Relaxed structures: Zr2B

Superlattices of Zr2B and Hf2B were built with (11-20) interfaces. Each has n planes of Zr and then n of Hf, and n was varied. Each stands free: its atoms and lattice relaxed, so the two kinds of layer share one in-plane lattice. The two pure crystals are given unstrained, in the same structure.

Zr2B (R-3m), relaxed in r2SCAN (VASP):
{"group": "R-3m", "cell": {"a": 3.205, "c": 34.462}, "sites": [["B", "6c", 0, 0, 0.3335], ["Zr", "6c", 0, 0, 0.05], ["Zr", "6c", 0, 0, 0.2035]]}

Zr2B (R-3m), relaxed in PBEsol (VASP):
{"group": "R-3m", "cell": {"a": 3.17, "c": 34.107}, "sites": [["B", "6c", 0, 0, 0.3335], ["Zr", "6c", 0, 0, 0.0502], ["Zr", "6c", 0, 0, 0.2035]]}

HfZrB (P2/m), 1 + 1 superlattice, relaxed in PBEsol (VASP) (doubtful: the result may have an error that comes from the set-up or the analysis):
{"group": "P2/m", "cell": {"a": 5.465, "b": 3.153, "c": 11.375, "beta": 99.06}, "sites": [["B", "2m", 0.333, 0, 0.0006], ["B", "2n", 0.166, 0.5, 0.9994], ["Hf", "2m", 0.0485, 0, 0.1502], ["Hf", "2m", 0.2013, 0, 0.6093], ["Zr", "2n", 0.2954, 0.5, 0.3884], ["Zr", "2n", 0.4491, 0.5, 0.847]]}

HfZrB (P2/c), 2 + 2 superlattice, relaxed in PBEsol (VASP) (doubtful: the result may have an error that comes from the set-up or the analysis):
{"group": "P2/c", "cell": {"a": 11.373, "b": 6.312, "c": 5.463, "beta": 99.17}, "sites": [["B", "4g", 0.0006, 0.1254, 0.0838], ["B", "4g", 0.0007, 0.3754, 0.5833], ["Hf", "4g", 0.1507, 0.376, 0.2999], ["Hf", "4g", 0.3883, 0.3809, 0.0513], ["Zr", "4g", 0.1525, 0.126, 0.8008], ["Zr", "4g", 0.3911, 0.1302, 0.5417]]}

Hf2B (R-3m), relaxed in r2SCAN (VASP):
{"group": "R-3m", "cell": {"a": 3.162, "c": 33.513}, "sites": [["B", "6c", 0, 0, 0.3336], ["Hf", "6c", 0, 0, 0.0508], ["Hf", "6c", 0, 0, 0.2036]]}

Hf2B (R-3m), relaxed in PBEsol (VASP):
{"group": "R-3m", "cell": {"a": 3.139, "c": 33.304}, "sites": [["B", "6c", 0, 0, 0.3335], ["Hf", "6c", 0, 0, 0.0509], ["Hf", "6c", 0, 0, 0.2035]]}
